Relaxed structures: Zn3SSeTe

Shear strain was applied to Zn3SSeTe between [001] and [010]. The strain is the decrease of the right angle between them, in hundredths of a radian. Indices refer to the conventional cell of the ordered crystal (Cm). Only the atoms relaxed in the strained cells.

Zn3SSeTe (Cm), relaxed in r2SCAN+D3(BJ)-ATM (our DFT code):
{"group": "Cm", "cell": {"a": 13.366, "b": 4.038, "c": 5.676, "beta": 115.1}, "sites": [["S", "2a", 0.169, 0, 0.4212], ["Se", "2a", 0.3303, 0.5, 0.0794], ["Te", "2a", 0.0007, 0.5, 0.7481], ["Zn", "2a", 0.0062, 0, 0.039], ["Zn", "2a", 0.1748, 0.5, 0.6481], ["Zn", "2a", 0.3191, 0, 0.3143]]}

Zn3SSeTe (Cm), relaxed in LDA (CP2K):
{"group": "Cm", "cell": {"a": 13.226, "b": 3.995, "c": 5.619, "beta": 115.11}, "sites": [["S", "2a", 0.1689, 0, 0.4215], ["Se", "2a", 0.3303, 0.5, 0.0794], ["Te", "2a", 0.0007, 0.5, 0.7479], ["Zn", "2a", 0.0064, 0, 0.0397], ["Zn", "2a", 0.1749, 0.5, 0.6474], ["Zn", "2a", 0.3187, 0, 0.314]]}

Zn3SSeTe (Cm), +1.12% shear strain between [001] and [010], relaxed in r2SCAN (our DFT code):
6
Lattice="0.0227 4.0544 0 -5.7007 -0.0319 -0.0001 2.8359 -2.0113 6.0769" pbc="T T T"
Se -4.281 -0.019 2.062
Zn -2.867 2.006 2.199
Zn -0.152 -0.008 3.953
S -1.405 2.022 4.023
Zn -2.657 2.008 6.002
Te 1.408 0.016 6.068

Zn3SSeTe (Cm), +1.12% shear strain between [001] and [010], relaxed in PBEsol (our DFT code):
6
Lattice="0.0225 4.0258 0 -5.6644 -0.0317 0 2.8177 -1.997 6.0352" pbc="T T T"
Se -4.255 -0.019 2.047
Zn -2.848 1.991 2.186
Zn -0.154 -0.008 3.926
S -1.393 2.008 3.996
Te 1.397 0.017 6.027
Zn -2.638 1.994 5.958

Zn3SSeTe (Cm), +1.12% shear strain between [001] and [010], relaxed in LDA (CP2K):
6
Lattice="0.0224 3.9951 0 -5.6187 -0.0315 0 2.795 -1.9818 5.9874" pbc="T T T"
Se -4.22 -0.019 2.032
Zn -2.826 1.975 2.17
Zn -0.157 -0.007 3.893
S -1.381 1.993 3.964
Zn -2.614 1.979 5.911
Te 1.386 0.017 5.979

Zn3SSeTe (Cm), +2.25% shear strain between [001] and [010], relaxed in r2SCAN (our DFT code):
6
Lattice="0.0456 4.0544 0 -5.7007 -0.0642 -0.0001 2.8244 -1.9952 6.0769" pbc="T T T"
Se -4.282 -0.038 2.062
Zn -2.856 1.984 2.198
Zn -0.152 -0.015 3.953
S -1.393 2.017 4.023
Zn -2.645 1.989 6.002
Te 1.408 0.033 6.068

Zn3SSeTe (Cm), +2.25% shear strain between [001] and [010], relaxed in PBEsol (our DFT code):
6
Lattice="0.0453 4.0258 0 -5.6644 -0.0637 0 2.8064 -1.9811 6.0352" pbc="T T T"
Se -4.255 -0.038 2.047
Zn -2.837 1.969 2.185
Zn -0.154 -0.017 3.926
S -1.382 2.002 3.996
Te 1.397 0.034 6.027
Zn -2.627 1.976 5.958

Zn3SSeTe (Cm), +2.25% shear strain between [001] and [010], relaxed in LDA (CP2K):
6
Lattice="0.0449 3.9951 0 -5.6187 -0.0632 0 2.7838 -1.9659 5.9874" pbc="T T T"
Se -4.22 -0.038 2.032
Zn -2.814 1.953 2.17
Zn -0.157 -0.015 3.893
S -1.37 1.988 3.964
Zn -2.602 1.96 5.911
Te 1.386 0.033 5.979

Zn3SSeTe (Cm), +3.38% shear strain between [001] and [010], relaxed in r2SCAN (our DFT code):
6
Lattice="0.0685 4.0544 0 -5.7007 -0.0964 -0.0001 2.813 -1.9791 6.0769" pbc="T T T"
Se -4.282 -0.057 2.062
Zn -2.844 1.963 2.198
Zn -0.152 -0.023 3.953
S -1.382 2.011 4.023
Zn -2.633 1.97 6.002
Te 1.408 0.049 6.068

Zn3SSeTe (Cm), +3.38% shear strain between [001] and [010], relaxed in PBEsol (our DFT code):
6
Lattice="0.068 4.0258 0 -5.6644 -0.0957 0 2.795 -1.9651 6.0352" pbc="T T T"
Se -4.255 -0.057 2.047
Zn -2.826 1.947 2.185
Zn -0.154 -0.025 3.926
S -1.371 1.997 3.996
Te 1.397 0.051 6.027
Zn -2.615 1.957 5.958

Zn3SSeTe (Cm), +3.38% shear strain between [001] and [010], relaxed in r2SCAN+D3(BJ)-ATM (our DFT code):
6
Lattice="0.0682 4.0376 0 -5.6761 -0.096 -0.0001 2.8009 -1.9708 6.0519" pbc="T T T"
Se -4.263 -0.056 2.055
Zn -2.832 1.954 2.189
Zn -0.153 -0.024 3.937
S -1.375 2.004 4.006
Te 1.401 0.049 6.043
Zn -2.62 1.962 5.977

Zn3SSeTe (Cm), +3.38% shear strain between [001] and [010], relaxed in LDA (CP2K):
6
Lattice="0.0675 3.9951 0 -5.6187 -0.095 0 2.7725 -1.9501 5.9874" pbc="T T T"
Se -4.22 -0.057 2.032
Zn -2.803 1.932 2.17
Zn -0.156 -0.023 3.893
S -1.359 1.983 3.964
Zn -2.591 1.942 5.911
Te 1.385 0.05 5.979
